Relaxed structures: AgSnGaF6

Biaxial strain was applied to AgSnGaF6 in the (0001) plane. Positive strain is tensile. Indices refer to the conventional cell of the ordered crystal (P3). The atoms and the rest of the lattice relaxed, so that the only stress is the imposed one.

AgSnGaF6 (P3), relaxed in r2SCAN (our DFT code) (doubtful: two programs disagree under PBEsol):
{"group": "P3", "cell": {"a": 5.592, "c": 4.552}, "sites": [["Ag", "1a", 0, 0, 0.0685], ["F", "3d", 0.0013, 0.4396, 0.2264], ["F", "3d", 0.1121, 0.7653, 0.6664], ["Ga", "1b", "1/3", "2/3", 0.4428], ["Sn", "1c", "2/3", "1/3", 0.5854]]}

AgSnGaF6 (P3), relaxed in PBEsol (our DFT code) (doubtful: two programs disagree under PBEsol):
{"group": "P3", "cell": {"a": 5.6, "c": 4.611}, "sites": [["Ag", "1a", 0, 0, 0.054], ["F", "3d", 0.0038, 0.428, 0.229], ["F", "3d", 0.1022, 0.7519, 0.6689], ["Ga", "1b", "1/3", "2/3", 0.4422], ["Sn", "1c", "2/3", "1/3", 0.5858]]}

AgSnGaF6 (P3), relaxed in BEEF-vdW (VASP):
{"group": "P3", "cell": {"a": 5.809, "c": 4.908}, "sites": [["Ag", "1a", 0, 0, 0.0306], ["F", "3d", 0.0135, 0.4299, 0.2421], ["F", "3d", 0.098, 0.7377, 0.6682], ["Ga", "1b", "1/3", "2/3", 0.4518], ["Sn", "1c", "2/3", "1/3", 0.5623]]}

AgSnGaF6 (P3), relaxed in PBEsol+D3(BJ) (SIESTA) (doubtful: this method may have relaxed the cell to another structure than the given one):
{"group": "P3", "cell": {"a": 5.513, "c": 4.249}, "sites": [["Ag", "1a", 0, 0, 0.1521], ["F", "3d", 0.1123, 0.7757, 0.6533], ["F", "3d", 0.4471, 0.0086, 0.179], ["Ga", "1b", "1/3", "2/3", 0.4058], ["Sn", "1c", "2/3", "1/3", 0.7206]]}

AgSnGaF6 (P3), -3% biaxial strain in the (0001) plane, relaxed in r2SCAN (our DFT code) (doubtful: two programs disagree under PBEsol):
{"group": "P3", "cell": {"a": 5.424, "c": 4.689}, "sites": [["Ag", "1a", 0, 0, 0.0697], ["F", "3d", 0.1177, 0.7771, 0.6626], ["F", "3d", 0.4456, 0.0045, 0.2272], ["Ga", "1b", "1/3", "2/3", 0.4368], ["Sn", "1c", "2/3", "1/3", 0.5995]]}

AgSnGaF6 (P3), -3% biaxial strain in the (0001) plane, relaxed in PBEsol (our DFT code) (doubtful: two programs disagree under PBEsol):
{"group": "P3", "cell": {"a": 5.432, "c": 4.738}, "sites": [["Ag", "1a", 0, 0, 0.0599], ["F", "3d", 0.1095, 0.767, 0.6643], ["F", "3d", 0.4336, 0.0033, 0.2288], ["Ga", "1b", "1/3", "2/3", 0.4363], ["Sn", "1c", "2/3", "1/3", 0.5998]]}

AgSnGaF6 (P3), -3% biaxial strain in the (0001) plane, relaxed in BEEF-vdW (VASP):
{"group": "P3", "cell": {"a": 5.635, "c": 5.018}, "sites": [["Ag", "1a", 0, 0, 0.0402], ["F", "3d", 0.0058, 0.4313, 0.2412], ["F", "3d", 0.1044, 0.753, 0.6628], ["Ga", "1b", "1/3", "2/3", 0.4452], ["Sn", "1c", "2/3", "1/3", 0.5779]]}

AgSnGaF6 (P3), -3% biaxial strain in the (0001) plane, relaxed in PBEsol+D3(BJ) (SIESTA) (doubtful: this method may have relaxed the cell to another structure than the given one):
{"group": "P3", "cell": {"a": 5.344, "c": 4.43}, "sites": [["Ag", "1a", 0, 0, 0.1527], ["F", "3d", 0.1236, 0.7925, 0.6501], ["F", "3d", 0.4574, 0.009, 0.1735], ["Ga", "1b", "1/3", "2/3", 0.407], ["Sn", "1c", "2/3", "1/3", 0.745]]}

AgSnGaF6 (P3), -1.5% biaxial strain in the (0001) plane, relaxed in r2SCAN (our DFT code) (doubtful: two programs disagree under PBEsol):
{"group": "P3", "cell": {"a": 5.508, "c": 4.616}, "sites": [["Ag", "1a", 0, 0, 0.0699], ["F", "3d", 0.1148, 0.7714, 0.6644], ["F", "3d", 0.4423, 0.0016, 0.2266], ["Ga", "1b", "1/3", "2/3", 0.4398], ["Sn", "1c", "2/3", "1/3", 0.5926]]}

AgSnGaF6 (P3), -1.5% biaxial strain in the (0001) plane, relaxed in PBEsol (our DFT code) (doubtful: two programs disagree under PBEsol):
{"group": "P3", "cell": {"a": 5.516, "c": 4.669}, "sites": [["Ag", "1a", 0, 0, 0.0583], ["F", "3d", 0.0001, 0.4296, 0.2285], ["F", "3d", 0.1059, 0.7599, 0.6664], ["Ga", "1b", "1/3", "2/3", 0.4392], ["Sn", "1c", "2/3", "1/3", 0.593]]}

AgSnGaF6 (P3), -1.5% biaxial strain in the (0001) plane, relaxed in BEEF-vdW (VASP):
{"group": "P3", "cell": {"a": 5.722, "c": 4.957}, "sites": [["Ag", "1a", 0, 0, 0.0366], ["F", "3d", 0.0094, 0.4309, 0.2413], ["F", "3d", 0.1012, 0.7456, 0.6654], ["Ga", "1b", "1/3", "2/3", 0.4484], ["Sn", "1c", "2/3", "1/3", 0.5705]]}

AgSnGaF6 (P3), -1.5% biaxial strain in the (0001) plane, relaxed in PBEsol+D3(BJ) (SIESTA) (doubtful: this method may have relaxed the cell to another structure than the given one):
{"group": "P3", "cell": {"a": 5.427, "c": 4.346}, "sites": [["Ag", "1a", 0, 0, 0.1536], ["F", "3d", 0.118, 0.7844, 0.6508], ["F", "3d", 0.4523, 0.0084, 0.1747], ["Ga", "1b", "1/3", "2/3", 0.4064], ["Sn", "1c", "2/3", "1/3", 0.7386]]}

AgSnGaF6 (P3), +1.5% biaxial strain in the (0001) plane, relaxed in r2SCAN (our DFT code) (doubtful: two programs disagree under PBEsol):
{"group": "P3", "cell": {"a": 5.676, "c": 4.495}, "sites": [["Ag", "1a", 0, 0, 0.065], ["F", "3d", 0.0043, 0.438, 0.2268], ["F", "3d", 0.1094, 0.7589, 0.6686], ["Ga", "1b", "1/3", "2/3", 0.4457], ["Sn", "1c", "2/3", "1/3", 0.5785]]}

AgSnGaF6 (P3), +1.5% biaxial strain in the (0001) plane, relaxed in PBEsol (our DFT code) (doubtful: two programs disagree under PBEsol):
{"group": "P3", "cell": {"a": 5.684, "c": 4.565}, "sites": [["Ag", "1a", 0, 0, 0.0466], ["F", "3d", 0.0079, 0.4259, 0.2302], ["F", "3d", 0.0984, 0.7433, 0.6717], ["Ga", "1b", "1/3", "2/3", 0.4454], ["Sn", "1c", "2/3", "1/3", 0.5776]]}

AgSnGaF6 (P3), +1.5% biaxial strain in the (0001) plane, relaxed in BEEF-vdW (VASP):
{"group": "P3", "cell": {"a": 5.896, "c": 4.861}, "sites": [["Ag", "1a", 0, 0, 0.0225], ["F", "3d", 0.0177, 0.4283, 0.2432], ["F", "3d", 0.0946, 0.7291, 0.6715], ["Ga", "1b", "1/3", "2/3", 0.4551], ["Sn", "1c", "2/3", "1/3", 0.5537]]}

AgSnGaF6 (P3), +1.5% biaxial strain in the (0001) plane, relaxed in PBEsol+D3(BJ) (SIESTA) (doubtful: this method may have relaxed the cell to another structure than the given one):
{"group": "P3", "cell": {"a": 5.592, "c": 4.173}, "sites": [["Ag", "1a", 0, 0, 0.1492], ["F", "3d", 0.1079, 0.7686, 0.6565], ["F", "3d", 0.4422, 0.0077, 0.1833], ["Ga", "1b", "1/3", "2/3", 0.4073], ["Sn", "1c", "2/3", "1/3", 0.6994]]}

AgSnGaF6 (P3), +3% biaxial strain in the (0001) plane, relaxed in r2SCAN (our DFT code) (doubtful: two programs disagree under PBEsol):
{"group": "P3", "cell": {"a": 5.76, "c": 4.446}, "sites": [["Ag", "1a", 0, 0, 0.0589], ["F", "3d", 0.0075, 0.4361, 0.2277], ["F", "3d", 0.1067, 0.7519, 0.6712], ["Ga", "1b", "1/3", "2/3", 0.4487], ["Sn", "1c", "2/3", "1/3", 0.5711]]}

AgSnGaF6 (P3), +3% biaxial strain in the (0001) plane, relaxed in PBEsol (our DFT code) (doubtful: two programs disagree under PBEsol):
{"group": "P3", "cell": {"a": 5.768, "c": 4.526}, "sites": [["Ag", "1a", 0, 0, 0.0364], ["F", "3d", 0.0124, 0.4234, 0.232], ["F", "3d", 0.0947, 0.7341, 0.6752], ["Ga", "1b", "1/3", "2/3", 0.4489], ["Sn", "1c", "2/3", "1/3", 0.5686]]}

AgSnGaF6 (P3), +3% biaxial strain in the (0001) plane, relaxed in BEEF-vdW (VASP):
{"group": "P3", "cell": {"a": 5.983, "c": 4.825}, "sites": [["Ag", "1a", 0, 0, 0.0114], ["F", "3d", 0.0225, 0.4264, 0.2452], ["F", "3d", 0.0909, 0.7198, 0.6752], ["Ga", "1b", "1/3", "2/3", 0.459], ["Sn", "1c", "2/3", "1/3", 0.5437]]}

AgSnGaF6 (P3), +3% biaxial strain in the (0001) plane, relaxed in PBEsol+D3(BJ) (SIESTA) (doubtful: this method may have relaxed the cell to another structure than the given one):
{"group": "P3", "cell": {"a": 5.675, "c": 4.116}, "sites": [["Ag", "1a", 0, 0, 0.1503], ["F", "3d", 0.1046, 0.7627, 0.66], ["F", "3d", 0.438, 0.0062, 0.1885], ["Ga", "1b", "1/3", "2/3", 0.4118], ["Sn", "1c", "2/3", "1/3", 0.6677]]}

AgSnGaF6 (P3), +3% biaxial strain in the (0001) plane, other dimensions held, relaxed in r2SCAN (our DFT code) (doubtful: two programs disagree under PBEsol):
{"group": "P3", "cell": {"a": 5.76, "c": 4.55}, "sites": [["Ag", "1a", 0, 0, 0.0446], ["F", "3d", 0.0088, 0.4357, 0.2336], ["F", "3d", 0.1064, 0.7501, 0.671], ["Ga", "1b", "1/3", "2/3", 0.4516], ["Sn", "1c", "2/3", "1/3", 0.5655]]}

AgSnGaF6 (P3), +3% biaxial strain in the (0001) plane, other dimensions held, relaxed in PBEsol (our DFT code) (doubtful: two programs disagree under PBEsol):
{"group": "P3", "cell": {"a": 5.768, "c": 4.61}, "sites": [["Ag", "1a", 0, 0, 0.0264], ["F", "3d", 0.014, 0.423, 0.2365], ["F", "3d", 0.0942, 0.7324, 0.6751], ["Ga", "1b", "1/3", "2/3", 0.4514], ["Sn", "1c", "2/3", "1/3", 0.5627]]}

AgSnGaF6 (P3), +3% biaxial strain in the (0001) plane, other dimensions held, relaxed in BEEF-vdW (VASP):
{"group": "P3", "cell": {"a": 5.983, "c": 4.907}, "sites": [["Ag", "1a", 0, 0, 0.0032], ["F", "3d", 0.0246, 0.4255, 0.2491], ["F", "3d", 0.0895, 0.7168, 0.6752], ["Ga", "1b", "1/3", "2/3", 0.4612], ["Sn", "1c", "2/3", "1/3", 0.5383]]}

AgSnGaF6 (P3), +3% biaxial strain in the (0001) plane, other dimensions held, relaxed in PBEsol+D3(BJ) (SIESTA) (doubtful: this method may have relaxed the cell to another structure than the given one):
{"group": "P3", "cell": {"a": 5.675, "c": 4.264}, "sites": [["Ag", "1a", 0, 0, 0.1345], ["F", "3d", 0.1039, 0.7611, 0.662], ["F", "3d", 0.4361, 0.0037, 0.2008], ["Ga", "1b", "1/3", "2/3", 0.4227], ["Sn", "1c", "2/3", "1/3", 0.63]]}
